Tetragonal Er4FeGe from first principles

The starting structure is that of Nb4CuSi (P4/mcc), with Nb replaced by Er, Cu replaced by Fe, and Si replaced by Ge.

Method
VASP relaxed the atoms and the lattice in PBE, with PBE PAW potentials (Fe_pv, Ge_d, Er_3), a 520 eV cutoff, Gaussian smearing of 0.1 eV and 5×4×2 k-points along the computed cell's own vectors. The spins are collinear and spin–orbit coupling is left out, so no moment has an orbital part. An atom's moment is the part within a sphere round it, so the atoms' moments needn't add up to the cell's. In a test, such moments on V to Ni lay typically 0.2 to 0.4 μB from measured ordered moments. In a test, a search of spin orders like the one below ended with antiparallel spins for three in four known antiferromagnets, and with parallel ones for seven in eight ferromagnets.

Computing times, on virtual CPUs of a shared server
Method | k-points | Work | Runs | Total CPU time
PBE (VASP) | 5×4×2 | 1 cell of 24 atoms, relaxed | 9 | 22 h
A total includes any relaxation, mostly from another method's geometry, and further runs for band edges, spin states, other properties or references, whose cells and meshes can differ.

The 4f electrons of Er are frozen in the core, as in Er³⁺, so no computed moment includes theirs. By Hund's rules the free ion has 9 μB, from spin and orbit together, and a crystal's field can lower that. The PBE formation energy is against the pure elements, each relaxed by the same method, and has no fitted corrections. In a test on known compounds, such values lay typically 0.05 eV per atom from measured enthalpies, and over 0.18 in one case of ten. It doesn't show whether the crystal is stable against other compounds.

Structure
The crystal is tetragonal (P4/mcc). Its 24-atom cell in fractional coordinates:
a, b, c = 5.954, 6.966, 13.932 Å; α, β, γ = 90°, 90°, 90°
Fe 0.25 0 0
Fe 0.75 0 0
Fe 0.25 0 0.5
Fe 0.75 0 0.5
Ge 0.25 0.5 0.25
Ge 0.75 0.5 0.25
Ge 0.25 0.5 0.75
Ge 0.75 0.5 0.75
Er 0.5 0.6873 0.0808
Er 0.5 0.3127 0.4192
Er 0.5 0.8384 0.3436
Er 0.5 0.1616 0.1564
Er 0 0.3127 0.0808
Er 0 0.6873 0.4192
Er 0 0.1616 0.3436
Er 0 0.8384 0.1564
Er 0.5 0.6873 0.5808
Er 0.5 0.3127 0.9192
Er 0.5 0.8384 0.8436
Er 0.5 0.1616 0.6564
Er 0 0.3127 0.5808
Er 0 0.6873 0.9192
Er 0 0.1616 0.8436
Er 0 0.8384 0.6564

Spin moments in μB, without the 4f electrons of Er, in the same order of atoms:
PBE: 1.13 1.13 −1.13 −1.13 0.00 0.00 0.00 0.00 −0.10 0.10 0.12 −0.12 −0.10 0.10 0.12 −0.12 0.10 −0.10 −0.12 0.12 0.10 −0.10 −0.12 0.12

Results
Property | Method and value
Net spin moment of the 24-atom cell, without the 4f electrons of Er | PBE gives 0.00 μB
Formation energy | PBE gives −0.282 eV/atom
Volume | PBE gives 24.08 Å³ per atom

In PBE the state given has antiparallel spins that cancel, and no gap or one of under 0.1 eV. Its spins started with sizes of 3 μB on Fe. The cell was doubled to hold this order. The crystal was first relaxed from a start with parallel spins, and two other patterns of signs were then tried at that geometry. The lower lay 4 meV per atom of Fe below the first state, so it was relaxed in its turn and is the one given. The first had parallel spins, with a net moment of 2.02 μB for this cell. So small a difference leaves the true order open. The relaxation kept the symmetry of the atoms and their starting spins. Any distortions of under 0.02 Å were then averaged out.